Orthorhombic SrLa2CuAg5 from first principles

SrLa2CuAg5 was modelled from SrLa2Cu6 (P6/mmm) by replacing 83.3% of the Cu by Ag in an ordered pattern.

Method
r2SCAN: meta-GGA DFT (VASP), gave the structure
PBEsol: plane-wave DFT (Quantum ESPRESSO), relaxed for itself
PET-OMAD-S: machine-learned potential, relaxed for itself

Computing times, on virtual CPUs of a shared Intel Xeon server
Method | k-points | One run
r2SCAN (VASP) | 5×5×8 | not given
r2SCAN (GPAW) | 5×5×8 | 34 min on 8 CPUs
PBEsol (Quantum ESPRESSO) | 5×5×8 | not given
PET-OMAD-S | n/a | under 1 s on 1 CPU
One run is the wall time to compute the 9-atom cell from scratch, at fixed geometry with those k-points, plus any analysis of its bands, orbitals and charges, which differs between methods.

The density of states is a broadened average over interpolated bands, and can be 20% or more from the value at the Fermi level itself.

Properties
Property | Method and value
Formation energy (eV/atom) | r2SCAN gives −0.251, PBEsol gives −0.216, PET-OMAD-S gives −0.220
Volume per atom (Å³) | r2SCAN gives 24.71, PBEsol gives 23.60, PET-OMAD-S gives 23.23
Bulk modulus (GPa) | PET-OMAD-S gives 52
Density of states within 0.4 eV of E_F (states/eV per atom) | r2SCAN gives 0.62, PBEsol gives 0.64

It has no band gap in r2SCAN.

Stability
At 0 K, PET-OMAD-S finds a vibration that is very soft or unstable. Its r2SCAN energy of mixing from SrLa2Cu6 and SrLa2Ag6 in the P6/mmm structure is +9 meV/atom.

Structure
The crystal is orthorhombic (Amm2). Its primitive cell in JSON:
{"lattice_angstrom": [[8.1342, 0.0172, 0.0], [-4.0522, 7.0531, 0.0], [0.0, 0.0, 3.8715]], "species": ["Ag", "Ag", "Ag", "Ag", "Ag", "Cu", "Sr", "La", "La"], "fractional": [[0.3348, 0.9992, 0.5], [0.6668, 0.9894, 0.5], [0.343, 0.343, 0.5], [0.9992, 0.3348, 0.5], [0.9894, 0.6668, 0.5], [0.6618, 0.6618, 0.5], [0.9954, 0.9954, 0.0], [0.3425, 0.667, 0.0], [0.667, 0.3425, 0.0]]}